Crystal record: V4WRu (P4/mmm)

The starting structure is a calculated one from the Open Quantum Materials Database.

Method
We optimised the atoms and lattice with plane-wave r2SCAN in our DFT code, keeping the symmetry. We then ran the hybrid HSE06 (our DFT code) on the result. For comparison we relaxed it with PBEsol (our DFT code) and the machine-learned potential PET-OMat-S.

Computing times, on virtual CPUs of a shared AMD EPYC server
Method | k-points | One run
r2SCAN (our DFT code) | 13×13×5 | 39 s on 1 CPU
r2SCAN (VASP) | 13×13×5 | not given
PBEsol (our DFT code) | 13×13×5 | 27 s on 1 CPU
r2SCAN+SOC (our DFT code) | 13×13×5 | 88 s on 1 CPU
HSE06 (our DFT code) | 12×12×5 | 43 s on 8 CPUs
PET-OMat-S | n/a | under 1 s on 1 CPU
One run is the wall time to compute the 6-atom cell from scratch, at fixed geometry with those k-points, plus any analysis of its bands, orbitals and charges, which differs between methods.

HSE06 tends to make a metal's bands too wide and its moments too large, so a GGA is often nearer to measurement. The density of states is a broadened average over interpolated bands, and can be 20% or more from the value at the Fermi level itself.

Structure
Tetragonal, P4/mmm (No. 123), with a = 3.000 Å, c = 9.073 Å
V 2g (0, 0, 0.334), 2h (1/2, 1/2, 0.171)
Ru 1d (1/2, 1/2, 1/2)
W 1a (0, 0, 0)

Properties
Property | r2SCAN | HSE06 | PBEsol | PET-OMat-S
Formation energy (eV/atom) | −0.250 | n/a | −0.220 | −0.207
Volume per atom (Å³) | 13.61 | n/a | 13.36 | 13.84
Bulk modulus (GPa) | n/a | n/a | 248 | 218
Density of states at E_F (states/eV per atom) | 0.58 | 0.50 | 0.57 | n/a
Shear modulus (GPa) | n/a | n/a | 93 | 82
Debye temperature from elasticity (K) | n/a | n/a | 426 | 404
Highest phonon at Γ (cm⁻¹) | n/a | n/a | 336 | 326

It has no band gap in r2SCAN, and the states at the Fermi level are mainly V d. It has none in HSE06 either.

Stability
At 0 K, PBEsol finds no imaginary vibration at the zone centre.